Relaxed structures: TaSe2

The amount of Hf in TaSe2 was varied, by putting it in place of one Ta atom (site 2 of 2) in cells of 54, 24 and 12 atoms. In each cell the atoms and the lattice relaxed.

Hf substituting for Ta (site 2 of 2) in TaSe2 (R3m), 5.56% Hf, relaxed in r2SCAN+rVV10 (our DFT code):
54
Lattice="5.2225 9.0457 0.0011 5.2225 -9.0457 0 -1.7421 -1.0058 -12.6595" pbc="T T T"
Se 3.479 -6.032 -11.026
Se 1.741 -3.017 -11.03
Se 5.218 -3.016 -11.024
Se -0.001 0.001 -11.03
Se 3.481 0 -11.03
Se 6.961 0.003 -11.03
Se 1.738 3.012 -11.024
Se 5.224 3.012 -11.03
Se 3.481 6.03 -11.041
Se 3.481 -8.11 -7.96
Se 1.681 -4.991 -7.96
Se 5.281 -4.992 -7.96
Se -0.025 -2.025 -8.03
Se 6.987 -2.025 -8.029
Se 3.481 4.048 -8.029
Se 3.481 -2.039 -7.933
Se 1.716 1.019 -7.933
Se 5.247 1.019 -7.932
Hf 3.481 -6.031 -6.32
Ta 1.628 -2.954 -6.315
Ta 5.334 -2.954 -6.315
Ta -0.004 -0.128 -6.315
Ta 6.966 -0.128 -6.315
Ta 3.481 0 -6.312
Ta 1.85 3.081 -6.315
Ta 5.113 3.082 -6.315
Ta 3.481 6.03 -6.314
Se 5.279 -4.993 -4.68
Se 3.481 -2.04 -4.703
Se 8.703 0.939 -4.678
Se 1.715 1.019 -4.703
Se 5.247 1.019 -4.703
Se 6.906 4.053 -4.678
Se 6.987 -2.025 -4.606
Se 3.481 4.049 -4.606
Se 5.197 7.021 -4.605
Se 5.225 -7.033 -1.647
Se 3.485 -4.02 -1.647
Se 6.96 -4.022 -1.642
Se 1.741 -1.005 -1.639
Se 5.221 -1.005 -1.64
Se 8.706 -1.006 -1.634
Se 3.481 2.009 -1.64
Se 6.962 2.009 -1.64
Se 5.222 5.027 -1.634
Ta 5.221 -9.034 -0.008
Ta 3.484 -6.029 -0.012
Ta 6.962 -6.026 -0.005
Ta 1.75 -3.022 -0.008
Ta 5.226 -3.019 -0.005
Ta 8.692 -3.022 -0.001
Ta 3.481 0 -0.006
Ta 6.965 -0.003 -0.007
Ta 5.221 3.018 -0.007

Hf substituting for Ta (site 2 of 2) in TaSe2 (R3m), 5.56% Hf, relaxed in rVV10 (our DFT code):
54
Lattice="5.2902 9.1628 0.0017 5.2901 -9.1627 0 -1.7655 -1.0193 -12.7131" pbc="T T T"
Se 1.763 -3.056 -11.053
Se 5.283 -3.054 -11.052
Se -0.002 0 -11.053
Se 1.76 3.048 -11.052
Se 3.527 6.109 -11.067
Se 3.521 -6.112 -11.04
Se 3.524 -0.001 -11.046
Se 7.05 0.004 -11.05
Se 5.292 3.049 -11.05
Se -0.025 -2.051 -8.084
Se 7.078 -2.051 -8.084
Se 3.526 4.101 -8.084
Se 3.526 -8.214 -8.016
Se 1.703 -5.057 -8.016
Se 5.348 -5.057 -8.016
Se 3.526 -2.063 -7.99
Se 1.74 1.03 -7.99
Se 5.312 1.031 -7.99
Hf 3.526 -6.109 -6.347
Ta 1.657 -2.992 -6.339
Ta 5.394 -2.991 -6.339
Ta 0.001 -0.123 -6.339
Ta 7.051 -0.123 -6.338
Ta 3.526 -0.001 -6.336
Ta 1.87 3.113 -6.339
Ta 5.182 3.113 -6.338
Ta 3.526 6.108 -6.337
Se 5.345 -5.059 -4.675
Se 3.526 -2.064 -4.695
Se 1.739 1.031 -4.695
Se 5.313 1.031 -4.694
Se 8.816 0.954 -4.673
Se 6.997 4.103 -4.673
Se 7.077 -2.051 -4.6
Se 3.526 4.1 -4.6
Se 5.264 7.112 -4.599
Se 5.291 -7.123 -1.688
Se 3.53 -4.073 -1.688
Se 7.05 -4.074 -1.675
Se 1.764 -1.018 -1.671
Se 5.29 -1.02 -1.672
Se 8.817 -1.017 -1.666
Se 3.525 2.037 -1.672
Se 7.055 2.037 -1.681
Se 5.291 5.09 -1.666
Ta 5.286 -9.144 -0.011
Ta 3.533 -6.105 -0.014
Ta 7.04 -6.104 -0.005
Ta 1.778 -3.067 -0.011
Ta 5.287 -3.068 -0.005
Ta 8.805 -3.061 -0.001
Ta 3.531 0.002 -0.01
Ta 7.053 0.008 -0.008
Ta 5.297 3.05 -0.008

Hf substituting for Ta (site 2 of 2) in TaSe2 (R3m), 12.5% Hf, relaxed in r2SCAN+rVV10 (our DFT code):
{"group": "R3m", "cell": {"a": 6.992, "c": 38.09}, "sites": [["Hf", "3a", 0, 0, 0.8337], ["Se", "3a", 0, 0, 0.2904], ["Se", "3a", 0, 0, 0.459], ["Se", "3a", 0, 0, 0.5417], ["Se", "3a", 0, 0, 0.7092], ["Se", "9b", 0.0003, 0.5002, 0.2904], ["Se", "9b", 0.1668, 0.3336, 0.0426], ["Se", "9b", 0.1685, 0.3371, 0.878], ["Se", "9b", 0.1687, 0.3375, 0.7892], ["Ta", "3a", 0, 0, 0.9998], ["Ta", "9b", 0.0001, 0.5, 0.9998], ["Ta", "9b", 0.0188, 0.5094, 0.8337]]}

Hf substituting for Ta (site 2 of 2) in TaSe2 (R3m), 12.5% Hf, relaxed in rVV10 (our DFT code):
{"group": "R3m", "cell": {"a": 7.083, "c": 38.192}, "sites": [["Hf", "3a", 0, 0, 0.1663], ["Se", "3a", 0, 0, 0.2901], ["Se", "3a", 0, 0, 0.4576], ["Se", "3a", 0, 0, 0.5417], ["Se", "3a", 0, 0, 0.7104], ["Se", "9b", 0.0003, 0.5001, 0.29], ["Se", "9b", 0.0035, 0.5018, 0.4546], ["Se", "9b", 0.0042, 0.5021, 0.5447], ["Se", "9b", 0.1669, 0.3337, 0.0437], ["Ta", "3a", 0, 0, 0.0002], ["Ta", "9b", 0.1667, 0.3334, 0.3336], ["Ta", "9b", 0.1758, 0.3516, 0.4995]]}

Hf substituting for Ta (site 2 of 2) in TaSe2 (R3m), 25% Hf, relaxed in r2SCAN+rVV10 (our DFT code):
12
Lattice="1.7616 3.0511 0 -1.7616 3.0511 0 1.7616 -1.017 25.3681" pbc="T T T"
Se 0 4.068 1.562
Se 0 2.034 4.667
Hf 0 4.068 6.368
Se 0 2.034 8.063
Se 1.762 3.051 11.105
Ta 1.762 1.017 12.722
Se 0 2.034 14.341
Se 1.762 3.051 17.396
Ta 0 2.034 19.034
Se 1.762 3.051 20.665
Se 1.762 1.017 23.694
Ta 0 2.034 25.311

Hf substituting for Ta (site 2 of 2) in TaSe2 (R3m), 25% Hf, relaxed in rVV10 (our DFT code):
12
Lattice="1.7846 3.091 0 -1.7846 3.091 0 1.7846 -1.0303 25.4156" pbc="T T T"
Se 0 4.121 1.601
Se 0 2.061 4.647
Hf 0 4.121 6.379
Se 0 2.061 8.101
Se 1.785 3.091 11.088
Ta 1.785 1.03 12.737
Se 0 2.061 14.388
Se 1.785 3.091 17.405
Ta 0 2.061 19.074
Se 1.785 3.091 20.735
Se 1.785 1.03 23.716
Ta 0 2.061 25.366

Hf substituting for Ta (site 2 of 2) in TaSe2 (R3m), 25% Hf, relaxed in LDA (VASP):
12
Lattice="1.7261 2.9897 0 -1.7261 2.9897 0 1.7261 -0.9966 24.4282" pbc="T T T"
Se 0 3.986 1.582
Se 0 1.993 4.439
Hf 0 3.986 6.148
Se 0 1.993 7.842
Se 1.726 2.99 10.593
Ta 1.726 0.997 12.23
Se 0 1.993 13.873
Se 1.726 2.99 16.694
Ta 0 1.993 18.342
Se 1.726 2.99 19.977
Se 1.726 0.997 22.73
Ta 0 1.993 24.368
